Mg2GeSnO4 (Pmm2)

This crystal was built from Mg2CdSnO4 (Pmm2; itself made from SnO by substitution) by replacing Cd by Ge.

rev-vdW-DF2: plane-wave DFT (VASP), gave the structure

Computing times, on virtual CPUs of a shared server
Method | k-points | One run
rev-vdW-DF2 (VASP) | 7×7×9 | 3 min on 2 CPUs
r2SCAN+rVV10 (VASP) | 7×7×9 | 4.5 min on 4 CPUs
One run is the wall time to compute the 8-atom cell from scratch, at fixed geometry with those k-points, plus any analysis of its bands, orbitals and charges, which differs between methods.

A machine-learned potential finds that this structure, once disturbed, distorts and gains at least 140 meV per atom.

The crystal is orthorhombic (Pmm2). Its primitive cell in extended XYZ format, in Å:
8
Lattice="5.4141 0 0 0 5.4498 0 0 0 4.6419" pbc="T T T"
O 4.036 1.343 0.023
O 4.036 4.107 0.023
O 1.378 4.107 0.023
O 1.378 1.343 0.023
Mg 0 2.725 0.491
Mg 0 0 4.224
Ge 2.707 0 0.934
Sn 2.707 2.725 3.542

Mg has 4 O at 1.97 to 2.01 Å; Sn has 4 O at 2.22 Å; Ge has 4 O at 2.10 Å.

Property | rev-vdW-DF2
Formation energy (eV/atom) | −1.850
Volume per atom (Å³) | 17.12

It has no band gap in rev-vdW-DF2.